NiAuCuAl (F-43m)

This crystal was built from NiAgCuAl (F-43m; itself made from Cu3Al by substitution) by replacing Ag by Au.

How was it computed?
VASP relaxed the cell in PBE, with PBE PAW potentials (Al, Ni, Cu, Au), a 500 eV cutoff, Gaussian smearing of 0.1 eV. A copy was also relaxed with the machine-learned potential PET-OMat-S.

Computing times, on virtual CPUs of a shared server
Method | k-points | One run
PBE (VASP) | 11×11×11 | 34 s on 1 CPU
r2SCAN+rVV10 (VASP) | 11×11×11 | 4.1 min on 1 CPU
PET-OMat-S | n/a | under 1 s on 1 CPU
One run is the wall time to compute the 4-atom cell from scratch, at fixed geometry with those k-points, plus any analysis of its bands, orbitals and charges, which differs between methods.

A machine-learned potential finds that this structure, once disturbed, distorts and gains at least 41 meV per atom. The density of states is a broadened average over interpolated bands, and can be 20% or more from the value at the Fermi level itself. The properties listed below are for a state with no moment on Ni. The Fermi velocity is from interpolated bands, which at times puts it 10 to 20% too low.

What does the calculation predict?
Method | Formation energy (eV/atom) | Volume per atom (Å³) | Density of states at E_F (states/eV per atom) | Mean Fermi velocity (10⁵ m/s)
PBE | −0.232 | 13.74 | 0.44 | 7.9
PET-OMat-S | −0.234 | 13.66 | n/a | n/a

It has no band gap in PBE.

What is known of its stability?
At 0 K, PET-OMat-S finds it unstable against strain.

Where are the atoms?
{"space_group": "F-43m (No. 216)", "abc_angstrom": [6.036, 6.036, 6.036], "angles": [90, 90, 90], "sites": [["Al", "4a", 0, 0, 0], ["Ni", "4b", 0, 0, 0.5], ["Cu", "4c", 0.25, 0.25, 0.25], ["Au", "4d", 0.25, 0.25, 0.75]]}